Relaxed structures: Mo2ReS6

Biaxial strain was applied to Mo2ReS6 in the (001) plane. Positive strain is tensile. Indices refer to the conventional cell of the ordered crystal (Cm). On the hexagonal axes of the simpler crystal in which Mo and Re aren't told apart, (001) is of the type {0001}. The atoms and the rest of the lattice relaxed, so that the only stress is the imposed one.

Mo2ReS6 (Cm), -1.5% biaxial strain in the (001) plane, relaxed in PBE+D3(BJ) (VASP):
{"group": "Cm", "cell": {"a": 16.075, "b": 3.085, "c": 6.304, "beta": 106.32}, "sites": [["Mo", "2a", 0.1664, 0.5, 0.9995], ["Mo", "2a", 0.3326, 0, 0.999], ["Re", "2a", 0.0008, 0, 0.999], ["S", "2a", 0.0813, 0, 0.7343], ["S", "2a", 0.1397, 0, 0.2647], ["S", "2a", 0.2481, 0.5, 0.7342], ["S", "2a", 0.3068, 0.5, 0.2648], ["S", "2a", 0.4162, 0, 0.7354], ["S", "2a", 0.4741, 0, 0.2632]]}

Mo2ReS6 (Cm), -3% biaxial strain in the (001) plane, relaxed in PBE+D3(BJ) (VASP):
{"group": "Cm", "cell": {"a": 15.83, "b": 3.038, "c": 6.351, "beta": 105.94}, "sites": [["Mo", "2a", 0.1663, 0.5, 0.9995], ["Mo", "2a", 0.3331, 0, 0.9991], ["Re", "2a", 0.0004, 0, 0.999], ["S", "2a", 0.0812, 0, 0.7339], ["S", "2a", 0.1396, 0, 0.2651], ["S", "2a", 0.2482, 0.5, 0.7338], ["S", "2a", 0.3069, 0.5, 0.2651], ["S", "2a", 0.4159, 0, 0.7339], ["S", "2a", 0.4743, 0, 0.2646]]}

Mo2ReS6 (Cm), -4.5% biaxial strain in the (001) plane, relaxed in PBE+D3(BJ) (VASP):
{"group": "Cm", "cell": {"a": 15.585, "b": 2.991, "c": 6.399, "beta": 105.59}, "sites": [["Mo", "2a", 0.1666, 0.5, 0.0009], ["Mo", "2a", 0.3337, 0, 0.0005], ["Re", "2a", 0.4998, 0.5, 0.001], ["S", "2a", 0.0256, 0.5, 0.7346], ["S", "2a", 0.0843, 0.5, 0.267], ["S", "2a", 0.1929, 0, 0.7345], ["S", "2a", 0.2519, 0, 0.2666], ["S", "2a", 0.3603, 0.5, 0.7344], ["S", "2a", 0.4188, 0.5, 0.2665]]}

Mo2ReS6 (Cm), -4.5% biaxial strain in the (001) plane, other dimensions held, relaxed in PBE+D3(BJ) (VASP):
{"group": "Cm", "cell": {"a": 15.585, "b": 2.991, "c": 6.227, "beta": 106.11}, "sites": [["Mo", "2a", 0.1668, 0.5, 0.001], ["Mo", "2a", 0.3337, 0, 0.0005], ["Re", "2a", 0.4998, 0.5, 0.0012], ["S", "2a", 0.0248, 0.5, 0.7278], ["S", "2a", 0.0852, 0.5, 0.2739], ["S", "2a", 0.192, 0, 0.7274], ["S", "2a", 0.2528, 0, 0.2736], ["S", "2a", 0.3594, 0.5, 0.7273], ["S", "2a", 0.4196, 0.5, 0.2734]]}
